Relaxed structures: Ta2Si

In Ta2Si, a fraction x of the Si atoms was replaced by Co. Every composition used one cell of 12 atoms with 4 of these sites, and the atoms and the lattice relaxed.

Ta2Si (I4/mcm), relaxed in TM (VASP):
{"group": "I4/mcm", "cell": {"a": 6.146, "c": 5.051}, "sites": [["Si", "4a", 0, 0, 0.25], ["Ta", "8h", 0.1636, 0.3364, 0.5]]}

Ta8CoSi3 (P422), relaxed in PBEsol (our DFT code):
{"group": "P422", "cell": {"a": 6.155, "c": 4.967}, "sites": [["Co", "1a", 0, 0, 0], ["Si", "1b", 0, 0, 0.5], ["Si", "1c", 0.5, 0.5, 0], ["Si", "1d", 0.5, 0.5, 0.5], ["Ta", "8p", 0.1556, 0.3351, 0.2457]]}

Ta8CoSi3 (P422), relaxed in HSE06 (our DFT code):
{"group": "P422", "cell": {"a": 6.183, "c": 4.98}, "sites": [["Co", "1a", 0, 0, 0], ["Si", "1b", 0, 0, 0.5], ["Si", "1c", 0.5, 0.5, 0], ["Si", "1d", 0.5, 0.5, 0.5], ["Ta", "8p", 0.1552, 0.3337, 0.246]]}

Ta4CoSi (I422), relaxed in TM (VASP):
{"group": "I422", "cell": {"a": 6.142, "c": 4.958}, "sites": [["Co", "2b", 0, 0, 0.5], ["Si", "2a", 0, 0, 0], ["Ta", "8j", 0.1603, 0.3397, 0.75]]}

Ta8Co3Si (P422), relaxed in PBEsol (our DFT code):
{"group": "P422", "cell": {"a": 6.092, "c": 4.95}, "sites": [["Co", "1a", 0, 0, 0], ["Co", "1b", 0, 0, 0.5], ["Co", "1c", 0.5, 0.5, 0], ["Si", "1d", 0.5, 0.5, 0.5], ["Ta", "8p", 0.1569, 0.3359, 0.2473]]}

Ta8Co3Si (P422), relaxed in HSE06 (our DFT code):
{"group": "P422", "cell": {"a": 6.095, "c": 5.006}, "sites": [["Co", "1a", 0, 0, 0], ["Co", "1b", 0, 0, 0.5], ["Co", "1c", 0.5, 0.5, 0], ["Si", "1d", 0.5, 0.5, 0.5], ["Ta", "8p", 0.1573, 0.3344, 0.2469]]}

Ta2Co (I4/mcm), relaxed in TM (VASP):
{"group": "I4/mcm", "cell": {"a": 6.075, "c": 4.947}, "sites": [["Co", "4a", 0, 0, 0.25], ["Ta", "8h", 0.1614, 0.3386, 0]]}
